Sc4CuAuZnAl (R-3m)

Sc4CuAuZnAl was derived from Sc4Cu2ZnAl (R-3m) by making a 2 + 2 superlattice of Cu and Au (0001) planes ({111} on the underlying cubic axes).

We optimised the atoms and lattice with plane-wave r2SCAN, keeping the symmetry. For comparison we relaxed it with the hybrid HSE06, PBEsol and the machine-learned potential MACE-MPA-0.

Computing times, on virtual CPUs of a shared AMD EPYC server
Method | k-points | One run
r2SCAN | 7×7×7 | 84 s on 2 CPUs
PBEsol | 7×7×7 | 1.7 min on 1 CPU
r2SCAN+SOC | 7×7×7 | 1.9 min on 4 CPUs
HSE06 | 7×7×7 | 60 s on 16 CPUs
MACE-MPA-0 | n/a | under 1 s on 1 CPU
One run is the wall time to compute the 16-atom cell from scratch, at fixed geometry with those k-points, plus any analysis of its bands, orbitals and charges, which differs between methods.

A machine-learned potential finds that this structure, once disturbed, distorts and gains at least 8 meV per atom. HSE06 tends to make a metal's bands too wide and its moments too large, so a GGA is often nearer to measurement. The density of states is a broadened average over interpolated bands, and can be 20% or more from the value at the Fermi level itself. The k-mesh alone can make changes of about 3% in the density of states, so its trend here is hardly resolved.

The crystal is trigonal, R-3m (No. 166, hexagonal axes), with a = 4.725 Å, c = 46.313 Å. Its sites are Al 6c (0, 0, 0.2519); Sc 6c (0, 0, 0.0598), 6c (0, 0, 0.4372), 6c (0, 0, 0.3143), 6c (0, 0, 0.1870); Au 6c (0, 0, 0.1232); Cu 6c (0, 0, 0.3775); Zn 3a (0, 0, 0), 3b (0, 0, 1/2).

At 0 K, MACE-MPA-0 finds a vibration that is very soft or unstable.

Formation energy (eV/atom): r2SCAN gives −0.504, HSE06 gives −0.504, PBEsol gives −0.467, MACE-MPA-0 gives −0.459
Volume per atom (Å³): r2SCAN gives 18.66, HSE06 gives 18.93, PBEsol gives 18.20, MACE-MPA-0 gives 18.88
Bulk modulus (GPa): MACE-MPA-0 gives 76
Density of states within 0.4 eV of E_F (states/eV per atom): r2SCAN gives 0.72, HSE06 gives 0.51, PBEsol gives 0.87

It has no band gap in r2SCAN, and the states at the Fermi level are mainly Sc d. It has none in HSE06 either.